Computed properties of TaZr2C2 (P63/mmc)

This crystal was modelled from HfTi2C2 (P63/mmc; itself made from Ti3C2 by substitution) by replacing Hf by Ta, then replacing Ti by Zr.

Method
PBEsol: plane-wave DFT (GPAW), gave the structure
PET-OMat-S: machine-learned potential, relaxed for itself

Computing times, on virtual CPUs of a shared Intel Xeon server
Method | k-points | One run
PBEsol (GPAW) | 13×13×2 | 3.9 min on 2 CPUs
PET-OMat-S | n/a | under 1 s on 1 CPU
One run is the wall time to compute the 10-atom cell from scratch, at fixed geometry with those k-points, plus any analysis of its bands, orbitals and charges, which differs between methods.

A machine-learned potential finds that this structure, once disturbed, distorts and gains at least 48 meV per atom. The formation energy's elemental references include diamond-cubic C. The density of states is a broadened average over interpolated bands, and can be 20% or more from the value at the Fermi level itself.

Structure
The crystal is hexagonal (P63/mmc). Its primitive cell in extended XYZ format, in Å:
10
Lattice="3.2247 0 0 -1.6123 2.7926 0 0 0 16.0631" pbc="T T T"
C 1.612 0.931 14.785
C 0 1.862 6.753
C 1.612 0.931 9.31
C 0 1.862 1.278
Zr 0 1.862 13.578
Zr 1.612 0.931 5.546
Zr 1.612 0.931 2.486
Zr 0 1.862 10.517
Ta 0 0 0
Ta 0 0 8.032

Properties
Formation energy (eV/atom): PBEsol gives −0.692, PET-OMat-S gives −0.672
Volume per atom (Å³): PBEsol gives 14.47, PET-OMat-S gives 14.94
Density of states at E_F (states/eV per atom): PBEsol gives 0.43

It has no band gap in PBEsol, and the states at the Fermi level are mainly Zr d.

Stability
At 0 K, PET-OMat-S finds it unstable against strain.